Computed properties of BaSrCaFeS6 (F-43m)

This crystal was modelled from BaSrCaFeO6 (F-43m) by replacing O by S.

The geometry is from r2SCAN (our DFT code, 500 eV cutoff) under symmetry constraints. Values from the hybrid HSE06 (our DFT code) and PBEsol (our DFT code) follow a separate relaxation.

Computing times, on virtual CPUs of a shared AMD EPYC server
Method | k-points | One run
r2SCAN (our DFT code) | 7×7×7 | 1.8 min on 1 CPU
PBEsol (our DFT code) | 7×7×7 | 72 s on 1 CPU
r2SCAN+rVV10 (VASP) | 7×7×7 | not given
mBEEF (VASP) | 7×7×7 | not given
HSE06 (our DFT code) | 7×7×7 | 78 s on 16 CPUs
One run is the wall time to compute the 10-atom cell from scratch, at fixed geometry with those k-points, plus any analysis of its bands, orbitals and charges, which differs between methods.

A machine-learned potential finds that this structure, once disturbed, distorts and gains at least 106 meV per atom. r2SCAN tends to overstate a metal's moments. The formation energy's elemental references include the S8 molecule. HSE06 tends to make a metal's bands too wide and its moments too large, so a GGA is often nearer to measurement. The density of states is a broadened average over interpolated bands, and can be 20% or more from the value at the Fermi level itself. Bulk BaSrCaFeS6 was computed with parallel spins. At its relaxed geometry under PBEsol, the lower of two antiparallel starts ends about 30 meV per magnetic atom higher, and no other order was tried. That test may not hold for r2SCAN, which finds much larger moments.

Cubic, F-43m (No. 216), with a = 9.806 Å
S 24g (0.019, 1/4, 3/4)
Ca 4c (1/4, 1/4, 1/4)
Fe 4d (1/4, 1/4, 3/4)
Sr 4b (0, 0, 1/2)
Ba 4a (0, 0, 0)

At 0 K, r2SCAN finds it unstable, with imaginary vibration at the zone centre (down to 84i cm⁻¹).

Property | Method and value
Formation energy (eV/atom) | r2SCAN gives −1.322, HSE06 gives −1.126, PBEsol gives −1.178
Spin moment per atom (μB) | r2SCAN gives 0.35, HSE06 gives 0.40, PBEsol gives 0.29
Volume per atom (Å³) | r2SCAN gives 23.58, HSE06 gives 23.65, PBEsol gives 22.38
Density of states at E_F (states/eV per atom) | r2SCAN gives 0.48, HSE06 gives 0.28, PBEsol gives 0.72

It has no band gap in r2SCAN, and the states at the Fermi level are mainly S p. It has none in HSE06 either. PBEsol+DMFT in the program w2dynamics has no result, as it moved more charge than its fixed density allows.